Crystal record: Pt7Au (Fm-3m)

Pt7Au was modelled from Pt (Fm-3m) by replacing 12.5% of the Pt by Au in an ordered pattern.

r2SCAN: meta-GGA DFT (our DFT code), gave the structure
SevenNet-l3i5: machine-learned potential, relaxed for itself
LDA: plane-wave DFT (VASP), relaxed for itself

Computing times, on virtual CPUs of a shared Intel Xeon (Granite Rapids) server
Method | k-points | One run
r2SCAN (our DFT code) | 8×8×8 | 80 s on 1 CPU
r2SCAN (VASP) | 8×8×8 | not given
LDA (VASP) | 8×8×8 | not given
SevenNet-l3i5 | n/a | under 1 s on 1 CPU
One run is the wall time to compute the 8-atom cell from scratch, at fixed geometry with those k-points, plus any analysis of its bands, orbitals and charges, which differs between methods.

The density of states is a broadened average over interpolated bands, and can be 20% or more from the value at the Fermi level itself. r2SCAN: This metal's shear constants change too much with the k-mesh or smearing to give.

Formation energy (eV/atom): r2SCAN gives 0.027, SevenNet-l3i5 gives 0.026, LDA gives 0.025
Volume per atom (Å³): r2SCAN gives 15.53, SevenNet-l3i5 gives 15.96, LDA gives 15.05
Bulk modulus (GPa): r2SCAN gives 256, SevenNet-l3i5 gives 228, LDA gives 292
Density of states within 0.4 eV of E_F (states/eV per atom): r2SCAN gives 1.22, LDA gives 1.25

It has no band gap in r2SCAN, and the states at the Fermi level are mainly Pt d.

At 0 K, r2SCAN finds no imaginary vibration at the zone centre. In r2SCAN it is unstable against its elements.

The crystal is cubic (Fm-3m). Its primitive cell in fractional coordinates:
a, b, c = 5.601, 5.601, 5.601 Å; α, β, γ = 60°, 60°, 60°
Au 0 0 0
Pt 0 0 0.5
Pt 0 0.5 0
Pt 0 0.5 0.5
Pt 0.5 0 0
Pt 0.5 0 0.5
Pt 0.5 0.5 0
Pt 0.5 0.5 0.5